Monoclinic GdY3Fe4O12 from first principles

The starting structure is Materials Project mp-1224573.

Method
VASP relaxed the atoms and the lattice in PBE+U, with PBE PAW potentials (O, Fe_pv, Y_sv, Gd), a 520 eV cutoff, Gaussian smearing of 0.05 eV, U = 5.3 eV on Fe d, U = 6 eV on Gd f and 4×3×4 k-points along the computed cell's own vectors. The spins are collinear and spin–orbit coupling is left out, so no moment has an orbital part. An atom's moment is the part within a sphere round it, so the atoms' moments needn't add up to the cell's. In a test, such moments on V to Ni lay typically 0.2 to 0.4 μB from measured ordered moments. In a test, a search of spin orders like the one below ended with antiparallel spins for three in four known antiferromagnets, and with parallel ones for seven in eight ferromagnets.

Computing times, on virtual CPUs of a shared Intel Xeon server
Method | k-points | Work | Runs | Total CPU time
PBE+U (VASP) | 4×3×4 | 1 cell of 20 atoms, relaxed | 6 | 3.5 h
A total includes any relaxation, mostly from another method's geometry, and further runs for band edges, spin states, other properties or references, whose cells and meshes can differ.

The PBE+U formation energy is against the pure elements, each relaxed by the same method but with no U on Fe. It includes the fitted corrections of Wang et al. (2021) that the Materials Project uses: −0.687 eV for each O and −2.256 eV for each Fe. In a test on known compounds, such values lay typically 0.05 eV per atom from measured enthalpies, and over 0.18 in one case of ten. It doesn't show whether the crystal is stable against other compounds.

Results
Property | Method and value
Net spin moment of the 20-atom cell | PBE+U gives 7.00 μB
Formation energy | PBE+U gives −2.877 eV/atom
Volume | PBE+U gives 11.62 Å³ per atom

In PBE+U the state given has antiparallel spins that don't cancel, and a gap at the computed k-points. Its spins started with sizes of 5 μB on Fe and 7 μB on Gd. The crystal was first relaxed from a start with parallel spins, and two other patterns of signs were then tried at that geometry. The lower lay 137 meV per atom of Fe or Gd below the first state, so it was relaxed in its turn and is the one given. The first had parallel spins, with a net moment of 27.00 μB for this cell. An order that wasn't tried may lie lower. The relaxation kept the symmetry of the atoms and their starting spins. Any distortions of under 0.02 Å were then averaged out.

Structure
The crystal is monoclinic (Pm). Its 20-atom cell in extended XYZ format, in Å:
20
Lattice="5.3407 0 0.0035 0 7.7154 0 0 0 5.639" pbc="T T T"
O 1.026 1.485 4.543
O 1.622 6.216 1.697
O 4.296 5.321 1.114
O 3.704 2.387 3.925
O 4.296 2.394 1.114
O 3.704 5.328 3.925
O 1.026 6.23 4.543
O 1.622 1.5 1.697
O 3.282 0 5.437
O 4.778 0 2.584
O 2.058 3.858 0.236
O 0.616 3.858 3.066
Fe 2.668 5.778 5.638
Fe 0.002 1.94 2.817
Fe 2.668 1.937 5.638
Fe 0.002 5.776 2.817
Y 0.105 0 0.377
Y 2.771 3.858 2.436
Y 5.243 3.858 5.266
Gd 2.575 0 3.189

Spin moments in μB, in the same order of atoms:
PBE+U: −0.02 −0.02 0.01 0.01 −0.01 −0.01 0.00 0.00 −0.01 −0.01 0.00 0.00 4.22 4.22 −4.22 −4.22 0.00 0.00 0.00 6.84